Relaxed structures: Mo4Al3

One point defect at a time was put into Mo4Al3: Al vacancy (next to 4 Al and 10 Mo); Mo vacancy (next to 6 Al and 8 Mo); Mo vacancy (next to 5 Al and 9 Mo). The perfect cell has 35 atoms. Its lattice was held, and the atoms relaxed.

Mo4Al3 (I4/mmm), relaxed in PBEsol:
{"group": "I4/mmm", "cell": {"a": 3.213, "c": 20.477}, "sites": [["Al", "2a", 0, 0, 0], ["Al", "4e", 0, 0, 0.2868], ["Mo", "4e", 0, 0, 0.1397], ["Mo", "4e", 0, 0, 0.4265]]}

A neutral Al vacancy (next to 4 Al and 10 Mo) in Mo4Al3 (I4/mmm), 35-atom cell, relaxed in r2SCAN:
{"group": "I4/m", "cell": {"a": 7.226, "c": 20.513}, "sites": [["Al", "4e", 0, 0, 0.2872], ["Al", "8h", 0.0968, 0.3015, 0.5], ["Al", "16i", 0.1007, 0.3014, 0.2124], ["Mo", "4e", 0, 0, 0.1388], ["Mo", "4e", 0, 0, 0.4281], ["Mo", "16i", 0.0995, 0.2934, 0.07], ["Mo", "16i", 0.1006, 0.3005, 0.3628]]}

A neutral Al vacancy (next to 4 Al and 10 Mo) in Mo4Al3 (I4/mmm), 35-atom cell, relaxed in PBEsol:
{"group": "I4/m", "cell": {"a": 7.184, "c": 20.477}, "sites": [["Al", "4e", 0, 0, 0.2876], ["Al", "8h", 0.0963, 0.3009, 0.5], ["Al", "16i", 0.1007, 0.3016, 0.212], ["Mo", "4e", 0, 0, 0.1389], ["Mo", "4e", 0, 0, 0.4274], ["Mo", "16i", 0.099, 0.2923, 0.07], ["Mo", "16i", 0.1005, 0.3006, 0.3629]]}

A neutral Mo vacancy (next to 6 Al and 8 Mo) in Mo4Al3 (I4/mmm), 35-atom cell, relaxed in r2SCAN:
{"group": "I4", "cell": {"a": 7.226, "c": 20.513}, "sites": [["Al", "2a", 0, 0, 0.3135], ["Al", "2a", 0, 0, 0.5992], ["Al", "2a", 0, 0, 0.8929], ["Al", "8c", 0.0971, 0.3031, 0.3851], ["Al", "8c", 0.0975, 0.2864, 0.8116], ["Al", "8c", 0.0978, 0.302, 0.1005], ["Mo", "2a", 0, 0, 0.0274], ["Mo", "2a", 0, 0, 0.1745], ["Mo", "2a", 0, 0, 0.4597], ["Mo", "8c", 0.0975, 0.302, 0.239], ["Mo", "8c", 0.0986, 0.2904, 0.6751], ["Mo", "8c", 0.1002, 0.3006, 0.9604], ["Mo", "8c", 0.1006, 0.3003, 0.5267]]}

A neutral Mo vacancy (next to 6 Al and 8 Mo) in Mo4Al3 (I4/mmm), 35-atom cell, relaxed in PBEsol:
{"group": "I4", "cell": {"a": 7.184, "c": 20.477}, "sites": [["Al", "2a", 0, 0, 0.3132], ["Al", "2a", 0, 0, 0.5991], ["Al", "2a", 0, 0, 0.8933], ["Al", "8c", 0.0966, 0.3033, 0.3853], ["Al", "8c", 0.0972, 0.2846, 0.8111], ["Al", "8c", 0.0977, 0.3024, 0.1006], ["Mo", "2a", 0, 0, 0.0276], ["Mo", "2a", 0, 0, 0.1745], ["Mo", "2a", 0, 0, 0.4596], ["Mo", "8c", 0.0965, 0.3021, 0.2388], ["Mo", "8c", 0.0989, 0.2901, 0.6752], ["Mo", "8c", 0.1002, 0.3006, 0.9605], ["Mo", "8c", 0.1005, 0.2999, 0.5266]]}

A neutral Mo vacancy (next to 5 Al and 9 Mo) in Mo4Al3 (I4/mmm), 35-atom cell, relaxed in r2SCAN:
{"group": "I4", "cell": {"a": 7.226, "c": 20.513}, "sites": [["Al", "2a", 0, 0, 0.316], ["Al", "2a", 0, 0, 0.5998], ["Al", "2a", 0, 0, 0.8881], ["Al", "8c", 0.0964, 0.283, 0.0987], ["Al", "8c", 0.0985, 0.3038, 0.3869], ["Al", "8c", 0.0999, 0.296, 0.8128], ["Mo", "2a", 0, 0, 0.1802], ["Mo", "2a", 0, 0, 0.4591], ["Mo", "2a", 0, 0, 0.7377], ["Mo", "8c", 0.0978, 0.3025, 0.526], ["Mo", "8c", 0.1003, 0.3016, 0.2408], ["Mo", "8c", 0.1003, 0.3031, 0.6716], ["Mo", "8c", 0.1006, 0.2979, 0.9614]]}

A neutral Mo vacancy (next to 5 Al and 9 Mo) in Mo4Al3 (I4/mmm), 35-atom cell, relaxed in PBEsol:
{"group": "I4", "cell": {"a": 7.184, "c": 20.477}, "sites": [["Al", "2a", 0, 0, 0.3157], ["Al", "2a", 0, 0, 0.5998], ["Al", "2a", 0, 0, 0.8888], ["Al", "8c", 0.0959, 0.2807, 0.0984], ["Al", "8c", 0.0985, 0.3042, 0.3873], ["Al", "8c", 0.1, 0.2957, 0.8123], ["Mo", "2a", 0, 0, 0.1805], ["Mo", "2a", 0, 0, 0.4592], ["Mo", "2a", 0, 0, 0.7373], ["Mo", "8c", 0.0966, 0.3025, 0.5262], ["Mo", "8c", 0.0999, 0.3035, 0.6714], ["Mo", "8c", 0.1004, 0.3019, 0.2406], ["Mo", "8c", 0.1008, 0.2977, 0.9618]]}
